Relaxed structures: Mg3Zn5S4Se4

One point defect at a time was put into Mg3Zn5S4Se4: Zn vacancy (site 4 of 5); O interstitial. The perfect cell has 32 atoms. Its lattice was held, and the atoms relaxed.

Mg3Zn5S4Se4 (Pm), relaxed in PBEsol (VASP):
{"group": "Pm", "cell": {"a": 9.453, "b": 3.955, "c": 9.455, "beta": 92.9}, "sites": [["Mg", "1a", 0.0824, 0, 0.4177], ["Mg", "1b", 0.3467, 0.5, 0.1601], ["Mg", "1b", 0.8314, 0.5, 0.6846], ["S", "1a", 0.3579, 0, 0.0122], ["S", "1b", 0.0317, 0.5, 0.8605], ["S", "1b", 0.5245, 0.5, 0.3597], ["S", "1b", 0.5961, 0.5, 0.7768], ["Se", "1a", 0.2798, 0, 0.6125], ["Se", "1a", 0.7625, 0, 0.0972], ["Se", "1a", 0.8422, 0, 0.5211], ["Se", "1b", 0.1022, 0.5, 0.2568], ["Zn", "1a", 0.1692, 0, 0.8432], ["Zn", "1a", 0.5731, 0, 0.9069], ["Zn", "1a", 0.6574, 0, 0.3323], ["Zn", "1b", 0.4291, 0.5, 0.5854], ["Zn", "1b", 0.9139, 0.5, 0.073]]}

A neutral Zn vacancy (site 4 of 5) in Mg3Zn5S4Se4 (Pm), 32-atom cell, spin-polarized, relaxed in PBEsol (VASP):
31
Lattice="0 -7.9095 0 9.4549 0 0.0217 -0.4995 3.9548 9.4403" pbc="T T T"
Zn 8.725 -5.932 0.832
Zn 8.726 -1.977 0.806
Se 4.458 -3.957 1.496
Se 4.458 0.002 1.496
Mg 2.899 -1.977 1.599
Mg 2.894 -5.932 1.704
Se 8.428 -3.948 2.252
Se 8.428 -0.007 2.252
Zn 6.133 -4.007 3.277
Zn 6.133 0.052 3.277
S 1.87 -1.977 3.801
S 1.882 -5.932 3.9
Zn 0.67 -3.99 4.058
Zn 0.67 0.036 4.058
S 5.895 -5.932 4.506
S 5.81 -1.977 4.472
Zn 3.621 -1.977 5.347
S 9.02 -3.928 6.11
S 9.02 -0.026 6.11
Mg 7.586 -1.977 6.179
Mg 7.65 1.977 6.166
Se 3.288 -3.955 6.746
Se 3.288 0 6.746
Zn 1.105 -3.928 7.846
Zn 1.105 -0.027 7.846
Se 6.565 -1.977 8.499
Se 6.569 1.977 8.48
Mg 5.006 -3.954 8.642
Mg 5.006 -0.001 8.642
S 0.846 1.977 9.125
S 0.852 -1.977 9.184

A neutral O interstitial in Mg3Zn5S4Se4 (Pm), 32-atom cell, relaxed in PBEsol (VASP):
33
Lattice="0 -7.9095 0 9.4549 0 0.0217 -0.4995 3.9548 9.4403" pbc="T T T"
Zn 8.653 -1.977 0.862
Zn 8.847 -5.932 1.211
Mg 2.966 -5.932 1.617
Se 4.453 -3.92 1.578
Se 4.453 -0.035 1.578
Mg 2.873 -1.977 1.673
Se 8.393 -3.888 2.408
Se 8.393 -0.066 2.408
Zn 6.096 -3.95 3.357
Zn 6.096 -0.005 3.357
S 1.917 -5.932 3.805
S 1.926 -1.977 3.903
Zn 0.711 -3.959 4.104
Zn 0.711 0.004 4.104
S 5.789 -5.932 4.589
S 5.781 -1.977 4.623
Zn 3.592 1.977 5.431
Zn 3.6 -1.977 5.545
Mg 7.757 -1.977 6.039
S 9.044 -4.01 6.125
S 9.044 0.055 6.125
Mg 7.571 1.977 6.287
Se 3.25 -3.995 6.861
Se 3.25 0.04 6.861
Zn 1.042 -3.975 7.924
Zn 1.042 0.02 7.924
O 5.37 -1.977 8.53
Se 7.23 -1.977 8.533
Se 6.469 1.977 8.566
Mg 4.998 -3.854 8.72
Mg 4.998 -0.101 8.72
S 0.823 -1.977 9.211
S 0.787 1.977 9.235
